GaPb2BiO6 (Fm-3m)

This crystal was modelled from ScPb2SbO6 (Fm-3m; itself made from ScPb2TaO6 by substitution) by replacing Sb by Bi, then replacing Sc by Ga.

How was it computed?
PBE: plane-wave DFT (VASP), gave the structure
SevenNet-l3i5: machine-learned potential, relaxed for itself

Computing times, on virtual CPUs of a shared server
Method | k-points | One run
PBE (VASP) | 7×7×7 | 1.9 min on 1 CPU
SevenNet-l3i5 | n/a | under 1 s on 1 CPU
One run is the wall time to compute the 10-atom cell from scratch, at fixed geometry with those k-points, plus any analysis of its bands, orbitals and charges, which differs between methods.

A machine-learned potential finds that this structure, once disturbed, distorts and gains at least 43 meV per atom.

What does the calculation predict?
Method | Formation energy (eV/atom) | Volume per atom (Å³) | Highest TO phonon at Γ (cm⁻¹)
PBE | −1.092 | 13.89 | 653
SevenNet-l3i5 | −1.086 | 13.89 | 694

It has no band gap in PBE.

What is known of its stability?
At 0 K, PBE finds it unstable, with imaginary vibration at the zone centre (down to 177i cm⁻¹).

Where are the atoms?
The crystal is cubic (Fm-3m). Its primitive cell in fractional coordinates:
a, b, c = 5.812, 5.812, 5.812 Å; α, β, γ = 60°, 60°, 60°
O 0.2425 0.2425 0.7575
O 0.7575 0.7575 0.2425
O 0.7575 0.2425 0.7575
O 0.2425 0.7575 0.2425
O 0.2425 0.7575 0.7575
O 0.7575 0.2425 0.2425
Ga 0 0 0
Bi 0.5 0.5 0.5
Pb 0.25 0.25 0.25
Pb 0.75 0.75 0.75

Ga has 6 O at 1.99 Å; Bi has 6 O at 2.12 Å.